Monoclinic Ru4Pt2NiAl7 from first principles

Ru4Pt2NiAl7 was modelled from Ru4Co2NiAl7 (C2/m; itself made from RuAl by substitution) by replacing Co by Pt.

Our DFT code relaxed the cell in PBEsol, with our DFT code's soft PAW datasets, plane waves to 420 eV, Gaussian smearing of 0.1 eV. That geometry also served for the hybrid HSE06 (our DFT code). A copy was also relaxed with the machine-learned potential PET-OMat-S.

Computing times, on virtual CPUs of a shared AMD EPYC server
Method | k-points | One run
PBEsol (our DFT code) | 7×7×7 | 88 s on 1 CPU
r2SCAN (VASP) | 7×7×7 | not given
HSE06 (our DFT code) | 7×7×7 | 58 s on 12 CPUs
HISS (our DFT code) | 7×7×7 | 55 s on 12 CPUs
PET-OMat-S | n/a | 1.6 s on 1 CPU
One run is the wall time to compute the 14-atom cell from scratch, at fixed geometry with those k-points, plus any analysis of its bands, orbitals and charges, which differs between methods.

The properties listed below are for a state with no moment on Ni. HSE06 tends to make a metal's bands too wide and its moments too large, so a GGA is often nearer to measurement. The density of states is a broadened average over interpolated bands, and can be 20% or more from the value at the Fermi level itself.

The crystal is monoclinic (C2/m). Its primitive cell in POSCAR format:
Ru4Pt2NiAl7
1.0
0 -4.1978 0
-6.313 2.0989 -0.0199
-0.7234 2.0989 -6.9377
Al Pt Ni Ru
7 2 1 4
Direct
0.4252 0.6469 0.2035
0.8609 0.7854 0.9364
0.2916 0.9303 0.6529
0.7084 0.0697 0.3471
0.1391 0.2146 0.0636
0.5748 0.3531 0.7965
0 0.5 0.5
0.3561 0.2826 0.4296
0.6439 0.7174 0.5704
0.5 0 0
0.0732 0.86 0.2863
0.9268 0.14 0.7137
0.7864 0.4262 0.1465
0.2136 0.5738 0.8535

At 0 K, PBEsol finds no imaginary vibration at the zone centre.

Property | Method and value
Formation energy (eV/atom) | PBEsol gives −0.828, PET-OMat-S gives −0.816
Volume per atom (Å³) | PBEsol gives 13.13, PET-OMat-S gives 13.49
Bulk modulus (GPa) | PBEsol gives 213, PET-OMat-S gives 191
Density of states within 0.4 eV of E_F (states/eV per atom) | PBEsol gives 0.22, HSE06 gives 0.12
Shear modulus (GPa) | PBEsol gives 121, PET-OMat-S gives 107
Debye temperature from elasticity (K) | PBEsol gives 502, PET-OMat-S gives 476

It has no band gap in PBEsol. It has none in HSE06 or HISS either.